Relaxed structures: Ta3Mo3N4

The amount of O in Ta3Mo3N4 was varied, by putting it in place of one N atom (site 4 of 4) in cells of 50, 20 and 10 atoms. In each cell the atoms and the lattice relaxed.

Ta3Mo3N4 (P4mm), relaxed in r2SCAN (our DFT code):
{"group": "P4mm", "cell": {"a": 3.028, "c": 12.626}, "sites": [["Mo", "1a", 0, 0, 0.0044], ["Mo", "1b", 0.5, 0.5, 0.1464], ["Mo", "1b", 0.5, 0.5, 0.4995], ["N", "1a", 0, 0, 0.1738], ["N", "1a", 0, 0, 0.8257], ["N", "1b", 0.5, 0.5, 0.3223], ["N", "1b", 0.5, 0.5, 0.6767], ["Ta", "1a", 0, 0, 0.3526], ["Ta", "1a", 0, 0, 0.6451], ["Ta", "1b", 0.5, 0.5, 0.8533]]}

Ta3Mo3N4 (P4mm), relaxed in AM05+U (VASP):
{"group": "P4mm", "cell": {"a": 3.017, "c": 12.552}, "sites": [["Mo", "1a", 0, 0, 0.0041], ["Mo", "1b", 0.5, 0.5, 0.146], ["Mo", "1b", 0.5, 0.5, 0.4997], ["N", "1a", 0, 0, 0.1747], ["N", "1a", 0, 0, 0.8257], ["N", "1b", 0.5, 0.5, 0.322], ["N", "1b", 0.5, 0.5, 0.6772], ["Ta", "1a", 0, 0, 0.3524], ["Ta", "1a", 0, 0, 0.646], ["Ta", "1b", 0.5, 0.5, 0.8522]]}

Ta3Mo3N4 (P4mm), relaxed in r2SCAN+D3(BJ)-ATM (our DFT code):
{"group": "P4mm", "cell": {"a": 3.023, "c": 12.595}, "sites": [["Mo", "1a", 0, 0, 0.0044], ["Mo", "1b", 0.5, 0.5, 0.1464], ["Mo", "1b", 0.5, 0.5, 0.4995], ["N", "1a", 0, 0, 0.174], ["N", "1a", 0, 0, 0.8256], ["N", "1b", 0.5, 0.5, 0.3222], ["N", "1b", 0.5, 0.5, 0.6768], ["Ta", "1a", 0, 0, 0.3526], ["Ta", "1a", 0, 0, 0.6451], ["Ta", "1b", 0.5, 0.5, 0.8533]]}

O substituting for N (site 4 of 4) in Ta3Mo3N4 (P4mm), 5% O, relaxed in r2SCAN (our DFT code):
{"group": "P4", "cell": {"a": 6.776, "c": 12.612}, "sites": [["Mo", "1a", 0, 0, 0.5001], ["Mo", "1a", 0, 0, 0.854], ["Mo", "1b", 0.5, 0.5, 0.9958], ["Mo", "4d", 0.1004, 0.6992, 0.9953], ["Mo", "4d", 0.1999, 0.4002, 0.5009], ["Mo", "4d", 0.2006, 0.3996, 0.8534], ["N", "1a", 0, 0, 0.677], ["N", "1b", 0.5, 0.5, 0.1747], ["N", "1b", 0.5, 0.5, 0.8263], ["N", "4d", 0.0995, 0.7002, 0.8262], ["N", "4d", 0.0997, 0.7021, 0.1751], ["N", "4d", 0.198, 0.3981, 0.3237], ["N", "4d", 0.2006, 0.4006, 0.6777], ["O", "1a", 0, 0, 0.3201], ["Ta", "1a", 0, 0, 0.1408], ["Ta", "1b", 0.5, 0.5, 0.3534], ["Ta", "1b", 0.5, 0.5, 0.6472], ["Ta", "4d", 0.0989, 0.7006, 0.6477], ["Ta", "4d", 0.1045, 0.6931, 0.356], ["Ta", "4d", 0.1998, 0.4002, 0.1467]]}

O substituting for N (site 4 of 4) in Ta3Mo3N4 (P4mm), 5% O, relaxed in PBE (our DFT code):
{"group": "P4", "cell": {"a": 6.81, "c": 12.65}, "sites": [["Mo", "1a", 0, 0, 0.5005], ["Mo", "1a", 0, 0, 0.8534], ["Mo", "1b", 0.5, 0.5, 0.9957], ["Mo", "4d", 0.1004, 0.699, 0.9952], ["Mo", "4d", 0.1999, 0.3999, 0.501], ["Mo", "4d", 0.2009, 0.3994, 0.8526], ["N", "1a", 0, 0, 0.6765], ["N", "1b", 0.5, 0.5, 0.1739], ["N", "1b", 0.5, 0.5, 0.8268], ["N", "4d", 0.0993, 0.7, 0.8268], ["N", "4d", 0.0997, 0.7021, 0.1744], ["N", "4d", 0.198, 0.3979, 0.3245], ["N", "4d", 0.2006, 0.4006, 0.6771], ["O", "1a", 0, 0, 0.3205], ["Ta", "1a", 0, 0, 0.1408], ["Ta", "1b", 0.5, 0.5, 0.3523], ["Ta", "1b", 0.5, 0.5, 0.6482], ["Ta", "4d", 0.0989, 0.7006, 0.6488], ["Ta", "4d", 0.1045, 0.6928, 0.3551], ["Ta", "4d", 0.1998, 0.4002, 0.1473]]}

O substituting for N (site 4 of 4) in Ta3Mo3N4 (P4mm), 5% O, relaxed in r2SCAN+D3(BJ)-ATM (our DFT code):
{"group": "P4", "cell": {"a": 6.765, "c": 12.583}, "sites": [["Mo", "1a", 0, 0, 0.5002], ["Mo", "1a", 0, 0, 0.854], ["Mo", "1b", 0.5, 0.5, 0.9958], ["Mo", "4d", 0.1004, 0.6993, 0.9954], ["Mo", "4d", 0.1999, 0.4001, 0.5009], ["Mo", "4d", 0.2003, 0.3997, 0.8534], ["N", "1a", 0, 0, 0.6771], ["N", "1b", 0.5, 0.5, 0.1748], ["N", "1b", 0.5, 0.5, 0.8262], ["N", "4d", 0.0996, 0.7021, 0.1752], ["N", "4d", 0.0997, 0.7003, 0.826], ["N", "4d", 0.1981, 0.3982, 0.3237], ["N", "4d", 0.2005, 0.4006, 0.6778], ["O", "1a", 0, 0, 0.3202], ["Ta", "1a", 0, 0, 0.1407], ["Ta", "1b", 0.5, 0.5, 0.3535], ["Ta", "1b", 0.5, 0.5, 0.6472], ["Ta", "4d", 0.099, 0.7006, 0.6476], ["Ta", "4d", 0.1043, 0.6933, 0.3561], ["Ta", "4d", 0.1999, 0.4003, 0.1467]]}

O substituting for N (site 4 of 4) in Ta3Mo3N4 (P4mm), 12.5% O, relaxed in r2SCAN (our DFT code):
20
Lattice="0 0 -4.2903 -4.2903 0 0 2.1451 12.5948 2.1451" pbc="T T T"
Mo -2.145 0.06 -2.145
Mo 0 1.841 -2.145
N -2.145 2.193 -2.145
N 0 4.056 -2.145
Ta -2.145 4.443 -2.145
Mo 0 6.283 -2.145
Ta -2.145 8.095 -2.145
N 0 8.507 -2.145
N -2.145 10.378 -2.145
Ta 0 10.73 -2.145
Mo 0 0.06 0
Mo -2.145 1.848 0
N 0 2.193 0
N -2.145 4.075 0
Ta 0 4.443 0
Mo -2.145 6.285 0
Ta 0 8.095 0
O -2.145 8.558 0
N 0 10.378 0
Ta -2.145 10.83 0

O substituting for N (site 4 of 4) in Ta3Mo3N4 (P4mm), 12.5% O, relaxed in PBE (our DFT code):
20
Lattice="0 0 -4.3093 -4.3093 0 0 2.1546 12.6529 2.1546" pbc="T T T"
Mo -2.155 0.063 -2.155
Mo 0 1.861 -2.155
N -2.155 2.192 -2.155
N 0 4.081 -2.155
Ta -2.155 4.441 -2.155
Mo 0 6.31 -2.155
Ta -2.155 8.149 -2.155
N 0 8.535 -2.155
N -2.155 10.436 -2.155
Ta 0 10.771 -2.155
Mo 0 0.063 0
Mo -2.155 1.869 0
N 0 2.192 0
N -2.155 4.1 0
Ta 0 4.441 0
Mo -2.155 6.306 0
Ta 0 8.149 0
O -2.155 8.598 0
N 0 10.436 0
Ta -2.155 10.882 0

O substituting for N (site 4 of 4) in Ta3Mo3N4 (P4mm), 12.5% O, relaxed in r2SCAN+D3(BJ)-ATM (our DFT code):
20
Lattice="0 0 -4.2832 -4.2832 0 0 2.1416 12.5666 2.1416" pbc="T T T"
Mo -2.142 0.06 -2.142
Mo 0 1.837 -2.142
N -2.142 2.189 -2.142
N 0 4.046 -2.142
Ta -2.142 4.432 -2.142
Mo 0 6.269 -2.142
Ta -2.142 8.078 -2.142
N 0 8.489 -2.142
N -2.142 10.354 -2.142
Ta 0 10.707 -2.142
Mo 0 0.06 0
Mo -2.142 1.845 0
N 0 2.189 0
N -2.142 4.065 0
Ta 0 4.432 0
Mo -2.142 6.271 0
Ta 0 8.078 0
O -2.142 8.539 0
N 0 10.354 0
Ta -2.142 10.806 0

O substituting for N (site 4 of 4) in Ta3Mo3N4 (P4mm), 25% O, relaxed in r2SCAN (our DFT code):
10
Lattice="2.1491 0 2.1491 2.1491 0 -2.1491 0 12.5763 0" pbc="T T T"
Mo 0 0.069 0
Mo 2.149 1.846 0
N 0 2.184 0
N 2.149 4.068 0
Ta 0 4.419 0
Mo 2.149 6.273 0
Ta 0 8.056 0
O 2.149 8.535 0
N 0 10.336 0
Ta 2.149 10.806 0

O substituting for N (site 4 of 4) in Ta3Mo3N4 (P4mm), 25% O, relaxed in PBE (our DFT code):
10
Lattice="2.1603 0 2.1603 2.1603 0 -2.1603 0 12.6235 0" pbc="T T T"
Mo 0 0.075 0
Mo 2.16 1.867 0
N 0 2.184 0
N 2.16 4.091 0
Ta 0 4.422 0
Mo 2.16 6.288 0
Ta 0 8.087 0
O 2.16 8.563 0
N 0 10.383 0
Ta 2.16 10.846 0

O substituting for N (site 4 of 4) in Ta3Mo3N4 (P4mm), 25% O, relaxed in AM05+U (VASP):
10
Lattice="2.1414 0 2.1414 2.1414 0 -2.1414 0 12.4956 0" pbc="T T T"
Mo 0 0.059 0
Mo 2.141 1.828 0
N 0 2.181 0
N 2.141 4.032 0
Ta 0 4.392 0
Mo 2.141 6.241 0
Ta 0 8.011 0
O 2.141 8.487 0
N 0 10.273 0
Ta 2.141 10.727 0

O substituting for N (site 4 of 4) in Ta3Mo3N4 (P4mm), 25% O, relaxed in r2SCAN+D3(BJ)-ATM (our DFT code):
10
Lattice="2.1455 0 2.1455 2.1455 0 -2.1455 0 12.5469 0" pbc="T T T"
Mo 0 0.068 0
Mo 2.146 1.842 0
N 0 2.181 0
N 2.146 4.057 0
Ta 0 4.409 0
Mo 2.146 6.258 0
Ta 0 8.038 0
O 2.146 8.516 0
N 0 10.311 0
Ta 2.146 10.78 0

O substituting for N (site 4 of 4) in Ta3Mo3N4 (P4mm), 25% O, relaxed in PBEsol (SIESTA):
10
Lattice="2.1443 0 2.1443 2.1443 0 -2.1443 0 12.4888 0" pbc="T T T"
Mo 0 0.064 0
Mo 2.144 1.847 0
N 0 2.163 0
N 2.144 4.048 0
Ta 0 4.377 0
Mo 2.144 6.226 0
Ta 0 8.01 0
O 2.144 8.473 0
N 0 10.269 0
Ta 2.144 10.722 0
